Computed properties of Li4YVO6 (C2)

Li4YVO6 was modelled from Li4YTaO6 (C2; itself made from Li2ZrO3 by substitution) by replacing Ta by V.

The geometry is from PBEsol (VASP, 520 eV cutoff) under symmetry constraints. Single-point runs followed with LAK (VASP). Values from the machine-learned potential SevenNet-l3i5 follow a separate relaxation.

Computing times, on virtual CPUs of a shared server
Method | k-points | One run
PBEsol (VASP) | 6×6×6 | 3.7 min on 2 CPUs
LAK (VASP) | 6×6×6 | 3.4 min on 6 CPUs
SevenNet-l3i5 | n/a | 1.1 s on 1 CPU
One run is the wall time to compute the 12-atom cell from scratch, at fixed geometry with those k-points, plus any analysis of its bands, orbitals and charges, which differs between methods.

The crystal is monoclinic (C2). Its primitive cell in fractional coordinates:
a, b, c = 5.189, 5.189, 5.198 Å; α, β, γ = 100°, 100°, 120.48°
Li 0.7357 0.2643 0
Li 0.2361 0.7639 0.5
Li 0.4222 0.5778 0
Li 0.5799 0.4201 0.5
O 0.0098 0.5368 0.766
O 0.7084 0.8261 0.7758
O 0.8649 0.6891 0.2225
O 0.3109 0.1351 0.7775
O 0.1739 0.2916 0.2242
O 0.4632 0.9902 0.234
Y 0.9052 0.0948 0.5
V 0.0898 0.9102 0

Li has 6 O at 2.00 to 2.45 Å; Y has 6 O at 2.19 to 2.23 Å; V has 6 O at 1.89 to 1.90 Å.

Property | Method and value
Band gap (eV) | PBEsol gives 1.88, LAK gives 2.33
Formation energy (eV/atom) | PBEsol gives −2.525
Volume per atom (Å³) | PBEsol gives 9.42, SevenNet-l3i5 gives 9.87
Harmonic-mean hole mass (m_e) | PBEsol gives 1.66

In PBEsol the gap is direct; the valence edge is mainly O p; the conduction edge is mainly V d.

At 0 K, SevenNet-l3i5 finds it unstable against strain.